Relaxed structures: YRhAuAg

In YRhAuAg, one Ag atom in 8 was replaced by Li or Cd. All runs used one cell of 32 atoms, in which the atoms and the lattice relaxed.

YRhAuAg (Pmmm), relaxed in HISS:
{"group": "Pmmm", "cell": {"a": 3.986, "b": 4.067, "c": 4.469}, "sites": [["Ag", "1g", 0, 0.5, 0.5], ["Au", "1d", 0.5, 0, 0.5], ["Rh", "1f", 0.5, 0.5, 0], ["Y", "1a", 0, 0, 0]]}

Li substituting for Ag in YRhAuAg (Pmmm), 1 in 8, relaxed in r2SCAN:
{"group": "Fmmm", "cell": {"a": 8.851, "b": 15.963, "c": 16.383}, "sites": [["Ag", "4b", 0, 0, 0.5], ["Ag", "8c", 0, 0.25, 0.25], ["Ag", "8h", 0, 0.2498, 0], ["Ag", "8i", 0, 0, 0.2493], ["Au", "16m", 0, 0.1228, 0.1221], ["Au", "16m", 0, 0.1252, 0.3746], ["Li", "4a", 0, 0, 0], ["Rh", "16k", 0.25, 0.1251, 0.25], ["Rh", "16o", 0.25, 0.1244, 0.5], ["Y", "16j", 0.25, 0.25, 0.1253], ["Y", "16n", 0.2492, 0, 0.3749]]}

Li substituting for Ag in YRhAuAg (Pmmm), 1 in 8, relaxed in PBEsol:
{"group": "Fmmm", "cell": {"a": 8.727, "b": 15.902, "c": 16.184}, "sites": [["Ag", "4b", 0, 0, 0.5], ["Ag", "8c", 0, 0.25, 0.25], ["Ag", "8h", 0, 0.2496, 0], ["Ag", "8i", 0, 0, 0.2494], ["Au", "16m", 0, 0.1231, 0.1225], ["Au", "16m", 0, 0.1251, 0.3746], ["Li", "4a", 0, 0, 0], ["Rh", "16k", 0.25, 0.1249, 0.25], ["Rh", "16o", 0.2496, 0.1246, 0.5], ["Y", "16j", 0.25, 0.25, 0.1253], ["Y", "16n", 0.2495, 0, 0.3752]]}

Li substituting for Ag in YRhAuAg (Pmmm), 1 in 8, relaxed in r2SCAN+SOC:
{"group": "Fmmm", "cell": {"a": 8.827, "b": 15.968, "c": 16.367}, "sites": [["Ag", "4b", 0, 0, 0.5], ["Ag", "8c", 0, 0.25, 0.25], ["Ag", "8h", 0, 0.2497, 0], ["Ag", "8i", 0, 0, 0.2493], ["Au", "16m", 0, 0.123, 0.1223], ["Au", "16m", 0, 0.1252, 0.3746], ["Li", "4a", 0, 0, 0], ["Rh", "16k", 0.25, 0.1251, 0.25], ["Rh", "16o", 0.2499, 0.1244, 0], ["Y", "16j", 0.25, 0.25, 0.1252], ["Y", "16n", 0.2494, 0, 0.375]]}

Li substituting for Ag in YRhAuAg (Pmmm), 1 in 8, relaxed in HSE06:
{"group": "Fmmm", "cell": {"a": 8.906, "b": 15.942, "c": 16.307}, "sites": [["Ag", "4b", 0, 0, 0.5], ["Ag", "8c", 0, 0.25, 0.25], ["Ag", "8h", 0, 0.2499, 0], ["Ag", "8i", 0, 0, 0.2492], ["Au", "16m", 0, 0.1228, 0.122], ["Au", "16m", 0, 0.1251, 0.3745], ["Li", "4a", 0, 0, 0], ["Rh", "16k", 0.25, 0.125, 0.25], ["Rh", "16o", 0.25, 0.1242, 0], ["Y", "16j", 0.25, 0.25, 0.1253], ["Y", "16n", 0.2492, 0, 0.375]]}

Li substituting for Ag in YRhAuAg (Pmmm), 1 in 8, relaxed in HISS:
{"group": "Fmmm", "cell": {"a": 8.951, "b": 15.884, "c": 16.249}, "sites": [["Ag", "4b", 0, 0, 0.5], ["Ag", "8c", 0, 0.25, 0.25], ["Ag", "8h", 0, 0.2498, 0], ["Ag", "8i", 0, 0, 0.2492], ["Au", "16m", 0, 0.1228, 0.122], ["Au", "16m", 0, 0.1251, 0.3745], ["Li", "4a", 0, 0, 0], ["Rh", "16k", 0.25, 0.125, 0.25], ["Rh", "16o", 0.2498, 0.1242, 0.5], ["Y", "16j", 0.25, 0.25, 0.1253], ["Y", "16n", 0.249, 0, 0.375]]}

Cd substituting for Ag in YRhAuAg (Pmmm), 1 in 8, relaxed in r2SCAN:
{"group": "Fmmm", "cell": {"a": 8.826, "b": 15.968, "c": 16.604}, "sites": [["Ag", "4b", 0, 0, 0.5], ["Ag", "8c", 0, 0.25, 0.25], ["Ag", "8h", 0, 0.2498, 0], ["Ag", "8i", 0, 0, 0.2494], ["Au", "16m", 0, 0.1245, 0.1257], ["Au", "16m", 0, 0.1256, 0.3751], ["Cd", "4a", 0, 0, 0], ["Rh", "16k", 0.25, 0.1259, 0.25], ["Rh", "16o", 0.2498, 0.1234, 0.5], ["Y", "16j", 0.25, 0.25, 0.1245], ["Y", "16n", 0.246, 0, 0.3723]]}

Cd substituting for Ag in YRhAuAg (Pmmm), 1 in 8, relaxed in PBEsol:
{"group": "Fmmm", "cell": {"a": 8.709, "b": 15.9, "c": 16.395}, "sites": [["Ag", "4b", 0, 0, 0.5], ["Ag", "8c", 0, 0.25, 0.25], ["Ag", "8h", 0, 0.2497, 0], ["Ag", "8i", 0, 0, 0.2494], ["Au", "16m", 0, 0.1246, 0.1258], ["Au", "16m", 0, 0.1255, 0.3751], ["Cd", "4a", 0, 0, 0], ["Rh", "16k", 0.25, 0.1258, 0.25], ["Rh", "16o", 0.2497, 0.1237, 0.5], ["Y", "16j", 0.25, 0.25, 0.1246], ["Y", "16n", 0.2461, 0, 0.3724]]}

Cd substituting for Ag in YRhAuAg (Pmmm), 1 in 8, relaxed in r2SCAN+SOC:
{"group": "Fmmm", "cell": {"a": 8.808, "b": 15.967, "c": 16.582}, "sites": [["Ag", "4b", 0, 0, 0.5], ["Ag", "8c", 0, 0.25, 0.25], ["Ag", "8h", 0, 0.2498, 0], ["Ag", "8i", 0, 0, 0.2494], ["Au", "16m", 0, 0.1245, 0.1257], ["Au", "16m", 0, 0.1256, 0.3751], ["Cd", "4a", 0, 0, 0], ["Rh", "16k", 0.25, 0.1259, 0.25], ["Rh", "16o", 0.2498, 0.1235, 0.5], ["Y", "16j", 0.25, 0.25, 0.1246], ["Y", "16n", 0.246, 0, 0.3723]]}

Cd substituting for Ag in YRhAuAg (Pmmm), 1 in 8, relaxed in HSE06:
{"group": "Fmmm", "cell": {"a": 8.888, "b": 15.93, "c": 16.536}, "sites": [["Ag", "4b", 0, 0, 0.5], ["Ag", "8c", 0, 0.25, 0.25], ["Ag", "8h", 0, 0.25, 0.5], ["Ag", "8i", 0, 0, 0.2494], ["Au", "16m", 0, 0.1245, 0.1256], ["Au", "16m", 0, 0.1255, 0.375], ["Cd", "4a", 0, 0, 0], ["Rh", "16k", 0.25, 0.1258, 0.25], ["Rh", "16o", 0.2499, 0.1233, 0], ["Y", "16j", 0.25, 0.25, 0.1246], ["Y", "16n", 0.2459, 0, 0.3721]]}

Cd substituting for Ag in YRhAuAg (Pmmm), 1 in 8, relaxed in HISS:
{"group": "Fmmm", "cell": {"a": 8.978, "b": 15.827, "c": 16.434}, "sites": [["Ag", "4a", 0, 0, 0], ["Ag", "8c", 0, 0.25, 0.25], ["Ag", "8h", 0, 0.2499, 0], ["Ag", "8i", 0, 0, 0.2506], ["Au", "16m", 0, 0.1244, 0.3745], ["Au", "16m", 0, 0.1255, 0.125], ["Cd", "4b", 0, 0, 0.5], ["Rh", "16k", 0.25, 0.1259, 0.25], ["Rh", "16o", 0.2495, 0.1233, 0.5], ["Y", "16j", 0.25, 0.25, 0.1245], ["Y", "16n", 0.2458, 0, 0.1278]]}
